Relaxed structures: Ge3C

Films of Ge3C with (11-20) faces were cut to different thicknesses. Each has the bulk's composition, and bare surfaces. The in-plane lattice was held at the bulk's, and all atoms relaxed.

The (11-20) surface of Ge3C (P3m1), 3.6 Å film, relaxed in PBEsol (GPAW):
16
Lattice="12.1035 0 0 0 6.2548 0 0 0 14.8057" pbc="T T F"
Ge 1.896 4.855 5.912
Ge 5.131 2.951 5.956
Ge 4.038 4.793 7.077
Ge 7.236 3.035 7.166
C 11.03 3.124 7.21
C 8.205 4.637 7.222
Ge 0.805 3.175 7.303
Ge 10.072 4.703 7.255
Ge 0.805 0.047 7.503
C 8.205 1.51 7.584
Ge 10.072 1.576 7.551
Ge 7.236 6.163 7.64
C 11.03 6.252 7.595
Ge 4.038 1.666 7.728
Ge 5.131 6.079 8.85
Ge 1.896 1.727 8.894

The (11-20) surface of Ge3C (P3m1), 5.4 Å film, relaxed in PBEsol (GPAW):
24
Lattice="12.1035 0 0 0 6.2548 0 0 0 16.6114" pbc="T T F"
Ge 5.138 2.789 5.864
Ge 1.655 5.501 5.932
Ge 0.651 3.31 6.563
Ge 3.965 4.834 6.668
Ge 10.229 1.168 6.831
Ge 7.445 3.045 6.886
C 10.918 3.019 6.922
C 8.331 1.392 7.541
Ge 4.976 0.055 8.306
Ge 1.872 1.963 8.306
Ge 4.37 2.486 8.306
C 8.135 4.292 8.306
Ge 10.164 4.252 8.306
Ge 0.785 5.873 8.306
Ge 7.361 6.095 8.306
C 10.915 6.18 8.306
C 8.331 1.392 9.07
Ge 7.445 3.045 9.725
C 10.918 3.019 9.689
Ge 10.229 1.168 9.78
Ge 3.965 4.834 9.943
Ge 0.651 3.31 10.048
Ge 5.138 2.789 10.747
Ge 1.655 5.501 10.679

The (11-20) surface of Ge3C (P3m1), 7.2 Å film, relaxed in PBEsol (GPAW):
32
Lattice="12.1035 0 0 0 6.2548 0 0 0 18.4171" pbc="T T F"
Ge 5.252 2.837 5.653
Ge 1.702 5.447 5.84
Ge 0.637 3.383 6.565
Ge 4.007 4.73 6.591
C 10.893 3.098 6.894
Ge 7.382 3.009 6.972
C 8.277 1.308 7.134
Ge 10.138 1.358 7.174
Ge 4.226 2.309 8.021
Ge 1.778 1.954 8.146
Ge 0.774 5.976 8.194
Ge 5.061 6.237 8.224
C 8.137 4.249 8.33
Ge 10.165 4.213 8.319
Ge 7.527 6.246 8.37
C 10.873 6.195 8.359
Ge 7.527 3.119 10.047
C 8.137 1.121 10.087
Ge 10.165 1.085 10.098
C 10.873 3.068 10.058
Ge 0.774 2.849 10.223
Ge 5.061 3.11 10.193
Ge 1.778 5.082 10.272
Ge 4.226 5.436 10.397
Ge 10.138 4.485 11.243
C 8.277 4.435 11.283
Ge 7.382 6.136 11.445
C 10.893 6.225 11.523
Ge 4.007 1.602 11.826
Ge 0.637 0.255 11.853
Ge 1.702 2.319 12.577
Ge 5.252 5.964 12.764

The (11-20) surface of Ge3C (P3m1), 9.0 Å film, relaxed in PBEsol (GPAW):
40
Lattice="12.1035 0 0 0 6.2548 0 0 0 20.2227" pbc="T T F"
Ge 5.326 2.818 5.65
Ge 1.67 5.499 5.764
Ge 0.559 3.432 6.464
Ge 4.002 4.723 6.473
C 10.85 3.118 6.926
Ge 7.443 3.036 7.012
C 8.283 1.304 7.192
Ge 10.124 1.355 7.215
Ge 1.728 2.021 8.047
Ge 4.216 2.283 7.974
Ge 5.083 6.241 8.044
Ge 0.761 6.021 8.111
Ge 10.178 4.18 8.441
Ge 7.531 6.24 8.444
C 10.875 6.178 8.427
C 8.154 4.238 8.471
C 8.135 0.986 10.111
Ge 10.206 1.005 10.111
Ge 0.73 2.955 10.111
Ge 5.099 3.117 10.111
Ge 7.559 3.089 10.111
C 10.82 3.106 10.111
Ge 1.769 5.124 10.111
Ge 4.183 5.353 10.111
C 8.154 4.238 11.752
Ge 10.178 4.18 11.782
Ge 7.531 6.24 11.778
C 10.875 6.178 11.796
Ge 0.761 6.021 12.112
Ge 1.728 2.021 12.176
Ge 4.216 2.283 12.248
Ge 5.083 6.241 12.179
C 8.283 1.304 13.031
Ge 10.124 1.355 13.008
Ge 7.443 3.036 13.211
C 10.85 3.118 13.297
Ge 0.559 3.432 13.759
Ge 4.002 4.723 13.75
Ge 1.67 5.499 14.458
Ge 5.326 2.818 14.573
